Computed properties of PbS2O5 (P21/c)

This crystal was modelled from PbSe2O5 (P21/c) by replacing Se by S.

How was it computed?
The geometry is from PBEsol (GPAW, 800 eV cutoff) under symmetry constraints. Single-point runs followed with the hybrid HSE06 (VASP). Values from the machine-learned potential MACE-MPA-0 follow a separate relaxation.

Computing times, on virtual CPUs of a shared server
Method | k-points | One run
PBEsol (GPAW) | 5×2×2 | 4.6 min on 16 CPUs
mBJ (VASP) | 5×2×2 | not given
HSE06 (VASP) | 3×1×1 | not given
MACE-MPA-0 | n/a | under 1 s on 1 CPU
One run is the wall time to compute the 32-atom cell from scratch, at fixed geometry with those k-points, plus any analysis of its bands, orbitals and charges, which differs between methods.

The HSE06 k-mesh misses a band edge, which was reached by a step of 0.23 eV along the PBEsol bands. Spin-orbit coupling is left out of the properties listed below, though the crystal holds Pb. The formation energy's elemental references include the S8 molecule.

What does the calculation predict?
Property | Method and value
Band gap (eV) | PBEsol gives 3.58, HSE06 gives 5.11
Formation energy (eV/atom) | PBEsol gives −1.223, MACE-MPA-0 gives −1.365
Volume per atom (Å³) | PBEsol gives 14.80, MACE-MPA-0 gives 18.18
Bulk modulus (GPa) | MACE-MPA-0 gives 10
Harmonic-mean hole mass (m_e) | PBEsol gives 1.54

In PBEsol the gap is nearly direct; the conduction edge is mainly S p and Pb p.

What is known of its stability?
At 0 K, MACE-MPA-0 finds no imaginary vibration in a supercell of 64 atoms.

Where are the atoms?
The crystal is monoclinic, P21/c (No. 14), with a = 4.495 Å, b = 9.272 Å, c = 12.020 Å, β = 109.0°. Its sites are O 4e (0.900, 0.168, 0.0347), 4e (0.339, 0.601, 0.0554), 4e (0.356, 0.059, 0.1834), 4e (0.368, 0.317, 0.1367), 4e (0.042, 0.741, 0.1560); S 4e (0.292, 0.753, 0.0974), 4e (0.307, 0.166, 0.0850); Pb 4e (0.148, 0.964, 0.3366).